Crystal record: Pb3ZnS4 (Pmn21)

This crystal was built from Pb3SnS4 (Pmn21) by replacing Sn by Zn.

Structure relaxed by HSE06 in the program VASP. Relaxed separately: r2SCAN (VASP) and the machine-learned potential PET-MAD-S 1.6.

Computing times, on virtual CPUs of a shared Intel Xeon server
Method | k-points | One run
HSE06 (VASP) | 1×2×2 | 5.8 min on 6 CPUs
r2SCAN (VASP) | 2×5×5 | 3.4 min on 16 CPUs
PET-MAD-S 1.6 | n/a | under 1 s on 1 CPU
One run is the wall time to compute the 16-atom cell from scratch, at fixed geometry with those k-points, plus any analysis of its bands, orbitals and charges, which differs between methods. Semilocal runs correct the energies, forces and stresses of HSE06 (VASP) for a coarse k-mesh, and a single run's time leaves them out.

A machine-learned potential finds that this structure, once disturbed, distorts and gains at least 21 meV per atom. Spin-orbit coupling is left out of the properties listed below, though the crystal holds Pb. The formation energy's elemental references include the S8 molecule. The HSE06 k-mesh is coarse, which can put its gap about 0.1 eV off.

The crystal is orthorhombic (Pmn21). Its primitive cell in POSCAR format:
Pb3ZnS4
1.0
11.2562 0 0
0 6.029 0
0 0 6.0316
S Zn Pb
8 2 6
Direct
0 0.2057 0.4554
0.5 0.7943 0.9554
0 0.7948 0.9442
0.5 0.2052 0.4442
0.2157 0.7389 0.4846
0.2843 0.2611 0.9846
0.7843 0.7389 0.4846
0.7157 0.2611 0.9846
0 0.8314 0.5574
0.5 0.1686 0.0574
0 0.2399 0.0066
0.5 0.7601 0.5066
0.2503 0.2594 0.5075
0.2497 0.7406 0.0075
0.7497 0.2594 0.5075
0.7503 0.7406 0.0075

Band gap (eV): HSE06 gives 1.65, r2SCAN gives 1.27
Formation energy (eV/atom): HSE06 gives −0.537, r2SCAN gives −0.637, PET-MAD-S 1.6 gives −0.669
Volume per atom (Å³): HSE06 gives 25.58, r2SCAN gives 25.39, PET-MAD-S 1.6 gives 25.41
Harmonic-mean electron mass (m_e): r2SCAN gives 0.403

In HSE06 the valence edge is mainly S p and Pb s. PBEsol in the program VASP disagrees on the band gap, giving 0.78 eV.

At 0 K, PET-MAD-S 1.6 finds it unstable, with imaginary vibration at the zone centre (down to 42i cm⁻¹).